Relaxed structures: SrP

The crystal structure of SrP was changed from C2/m to NiAs type, wurtzite or rocksalt. The composition was held, and the atoms and the lattice relaxed within each structure's symmetry.

SrP (C2/m), relaxed in WC (SIESTA):
{"group": "C2/m", "cell": {"a": 15.114, "b": 4.417, "c": 7.302, "beta": 100.66}, "sites": [["P", "4i", 0.0044, 0.5, 0.6478], ["P", "4i", 0.2436, 0, 0.2388], ["Sr", "4i", 0.1404, 0.5, 0.0435], ["Sr", "4i", 0.1427, 0, 0.5475]]}

SrP (P63/mmc), started as NiAs type, unstable to distortion according to a learned potential, relaxed in r2SCAN (VASP):
{"group": "P6_3/mmc", "cell": {"a": 4.093, "c": 8.205}, "sites": [["P", "2c", "1/3", "2/3", 0.25], ["Sr", "2a", 0, 0, 0]]}

SrP (P63/mmc), started as NiAs type, unstable to distortion according to a learned potential, relaxed in PBEsol (GPAW):
{"group": "P6_3/mmc", "cell": {"a": 4.013, "c": 8.169}, "sites": [["P", "2c", "1/3", "2/3", 0.25], ["Sr", "2a", 0, 0, 0]]}

SrP (P63/mmc), started as NiAs type, unstable to distortion according to a learned potential, relaxed in WC (SIESTA):
{"group": "P6_3/mmc", "cell": {"a": 4.027, "c": 8.173}, "sites": [["P", "2c", "1/3", "2/3", 0.25], ["Sr", "2a", 0, 0, 0]]}

SrP (P63/mmc), started as wurtzite, relaxed in r2SCAN (VASP):
{"group": "P6_3/mmc", "cell": {"a": 5.291, "c": 6.078}, "sites": [["P", "2c", "1/3", "2/3", 0.25], ["Sr", "2d", "1/3", "2/3", 0.75]]}

SrP (P63/mmc), started as wurtzite, relaxed in PBEsol (GPAW):
{"group": "P6_3/mmc", "cell": {"a": 5.231, "c": 5.99}, "sites": [["P", "2c", "1/3", "2/3", 0.25], ["Sr", "2d", "1/3", "2/3", 0.75]]}

SrP (P63/mmc), started as wurtzite, relaxed in WC (SIESTA):
{"group": "P6_3/mmc", "cell": {"a": 5.238, "c": 5.981}, "sites": [["P", "2c", "1/3", "2/3", 0.25], ["Sr", "2d", "1/3", "2/3", 0.75]]}

SrP (Fm-3m), unstable to distortion according to a learned potential, relaxed in r2SCAN (VASP):
{"group": "Fm-3m", "cell": {"a": 6.206}, "sites": [["P", "4b", 0, 0, 0.5], ["Sr", "4a", 0, 0, 0]]}

SrP (Fm-3m), unstable to distortion according to a learned potential, relaxed in PBEsol (GPAW):
{"group": "Fm-3m", "cell": {"a": 6.118}, "sites": [["P", "4b", 0, 0, 0.5], ["Sr", "4a", 0, 0, 0]]}

SrP (Fm-3m), unstable to distortion according to a learned potential, relaxed in WC (SIESTA):
{"group": "Fm-3m", "cell": {"a": 6.122}, "sites": [["P", "4b", 0, 0, 0.5], ["Sr", "4a", 0, 0, 0]]}
